Computed properties of CoCrN2 (P63mc)

This crystal was derived from ZnMoN2 (P63mc) by replacing Zn by Co, then replacing Mo by Cr.

How was it computed?
r2SCAN: meta-GGA DFT (our DFT code), gave the structure
HSE06: hybrid DFT (our DFT code), relaxed for itself
PBEsol: plane-wave DFT (our DFT code), relaxed for itself
PBEsol+SOC: plane-wave DFT (VASP), at the r2SCAN geometry

Computing times, on virtual CPUs of a shared AMD EPYC server
Method | k-points | One run
r2SCAN (our DFT code) | 15×15×3 | 44 s on 1 CPU
PBEsol (our DFT code) | 15×15×3 | 30 s on 1 CPU
PBEsol+SOC (VASP) | 15×15×3 | not given
MS-PBEl (VASP) | 15×15×3 | not given
r2SCAN (our DFT code, second run) | 15×15×3 | 34 s on 1 CPU
HSE06 (our DFT code) | 12×12×3 | 44 s on 4 CPUs
RPA@PBEsol (VASP) | n/a | not given
PBEsol+DMFT (w2dynamics) | 24×24×6 | not given
One run is the wall time to compute the 8-atom cell from scratch, at fixed geometry with those k-points, plus any analysis of its bands, orbitals and charges, which differs between methods. The RPA's time for a cell covers about twenty starts of its program, on the primitive cell and several k-meshes, which count as one run. DMFT's k-points and times are for primitive cells, which can have fewer atoms, and one run covers its bands and all the iterations of its loop.

The properties listed below are for a state with no moment on Co or Cr. HSE06 tends to make a metal's bands too wide and its moments too large, so a GGA is often nearer to measurement. The density of states is a broadened average over interpolated bands, and can be 20% or more from the value at the Fermi level itself. A review of the runs doubts the formation energy, volume per atom and density of states from HSE06 (our DFT code), as a missing or small moment may come from starting with too little spin, or none.

Where are the atoms?
data_CoCrN2
_symmetry_space_group_name_H-M 'P63mc'
_symmetry_Int_Tables_number 186
_cell_length_a 2.672
_cell_length_b 2.672
_cell_length_c 10.86
_cell_angle_alpha 90
_cell_angle_beta 90
_cell_angle_gamma 120
loop_
_atom_site_label
_atom_site_fract_x
_atom_site_fract_y
_atom_site_fract_z
N1 0.6667 0.3333 0.1135
N2 0.6667 0.3333 0.3344
Co1 0.3333 0.6667 0.0022
Cr1 0.3333 0.6667 0.2274

What is known of its stability?
At 0 K, r2SCAN finds no imaginary vibration at the zone centre. The RPA's numerical error is about 5 meV per atom in a crystal with a clear gap and 15 in one without (40 in a magnetic metal), or at times three times that, so it doesn't resolve smaller differences. Its formation energies count from magnetic elements whose own energies can be 0.1 to 0.2 eV per atom off. In RPA@PBEsol (VASP), at the r2SCAN geometry and so with some strain energy, this crystal's formation energy from the elements is 0.012 eV/atom.

What does the calculation predict?
Property | Method and value
Formation energy (eV/atom) | r2SCAN gives −0.086, HSE06 gives 0.345, PBEsol gives −0.284
Volume per atom (Å³) | r2SCAN gives 8.39, HSE06 gives 8.20, PBEsol gives 8.25
Bulk modulus (GPa) | PBEsol gives 329
Density of states at E_F (states/eV per atom) | r2SCAN gives 0.57, HSE06 gives 0.25, PBEsol gives 0.64, PBEsol+SOC gives 0.66
Shear modulus (GPa) | PBEsol gives 164
Debye temperature from elasticity (K) | PBEsol gives 796

It has no band gap in r2SCAN, and the states at the Fermi level are mainly Co d and Cr d. It has none in HSE06 either. Dynamical mean-field theory (PBEsol+DMFT in w2dynamics; U = 8.1 eV and J = 0.88 eV on Co d; U = 5.7 eV and J = 0.7 eV on Cr d; a static U of 6 eV on N p) describes the paramagnet at 600 K. Such results depend on U and J, and some true Mott insulators stay metals. The paramagnet is a Fermi liquid. It has a mass enhancement of 2.0 and unscreened d moments of up to 0.8 μB.